Relaxed structures: CdInAlO4

Films of CdInAlO4 with (11-20) faces were cut to different thicknesses. Each has the bulk's composition, and bare surfaces. Indices refer to the conventional cell of the ordered crystal (R3m). The in-plane lattice was held at the bulk's, and all atoms relaxed.

The (11-20) surface of CdInAlO4 (R3m), 5.0 Å film, relaxed in PBE (Quantum ESPRESSO):
21
Lattice="9.2843 0.0032 0 -1.2125 5.6786 0 0 0 16.3617" pbc="T T F"
O 4.585 1.85 6.212
O 1.091 1.317 6.435
Cd 5.324 3.863 6.433
O 7.487 4.261 6.49
In -0.209 2.92 6.613
Al 2.84 1.875 6.701
O 2.479 3.614 6.678
O 3.125 0.774 8.181
Cd 5.742 1.328 8.181
O 8.044 1.634 8.181
O 0.449 4.228 8.181
Al 2.398 4.596 8.181
O 4.351 4.859 8.181
In -1.081 5.674 8.181
Al 2.84 1.875 9.661
In -0.209 2.92 9.748
O 2.479 3.614 9.684
O 1.091 1.317 9.927
Cd 5.324 3.863 9.929
O 7.487 4.261 9.872
O 4.585 1.85 10.15

The (11-20) surface of CdInAlO4 (R3m), 6.7 Å film, relaxed in PBE (Quantum ESPRESSO):
28
Lattice="9.2843 0.0032 0 -1.2125 5.6786 0 0 0 18.0425" pbc="T T F"
O 4.499 1.951 6.14
O 1.126 1.203 6.387
Cd 5.48 3.839 6.466
O 7.598 4.256 6.479
Al 2.812 1.827 6.73
In -0.033 2.956 6.795
O 2.21 3.52 6.787
Cd 5.777 1.278 7.947
In 0.126 0.036 7.995
O 7.98 1.662 8.084
O 4.267 4.792 8.075
O 3.222 0.774 8.218
Al 2.345 4.576 8.225
O 0.416 4.259 8.474
O 1.022 1.42 9.568
Al 2.951 1.736 9.818
O 2.616 3.613 9.824
O 4.873 1.952 9.967
In -0.48 2.876 10.047
O 7.374 4.501 9.958
Cd 5.171 4.118 10.095
In 0.573 0.116 11.247
O 2.816 0.681 11.256
Al 2.205 4.666 11.313
Cd 6.086 1 11.576
O 8.204 1.417 11.563
O 0.52 4.042 11.656
O 3.893 4.791 11.902

The (11-20) surface of CdInAlO4 (R3m), 8.4 Å film, relaxed in PBE (Quantum ESPRESSO):
35
Lattice="9.2843 0.0032 0 -1.2125 5.6786 0 0 0 19.7234" pbc="T T F"
O 4.498 1.91 6.165
O 1.119 1.172 6.431
Cd 5.488 3.815 6.404
O 7.597 4.256 6.484
In -0.027 2.957 6.698
Al 2.814 1.795 6.763
O 2.222 3.487 6.771
O 4.223 4.818 7.946
Cd 5.802 1.288 7.953
In 0.181 0.042 8.114
O 8.03 1.684 8.105
Al 2.336 4.546 8.228
O 3.153 0.738 8.268
O 0.434 4.201 8.396
O 1.044 1.342 9.862
Al 2.943 1.701 9.862
O 4.863 1.997 9.862
In -0.522 2.88 9.862
O 2.655 3.63 9.862
Cd 5.195 4.183 9.862
O 7.342 4.595 9.862
O 0.434 4.201 11.327
O 3.153 0.738 11.455
Al 2.336 4.546 11.496
In 0.181 0.042 11.61
O 8.03 1.684 11.618
Cd 5.802 1.288 11.77
O 4.223 4.818 11.778
Al 2.814 1.795 12.96
In -0.027 2.957 13.025
O 2.222 3.487 12.952
O 7.597 4.256 13.239
O 1.119 1.172 13.293
Cd 5.488 3.815 13.319
O 4.498 1.91 13.559
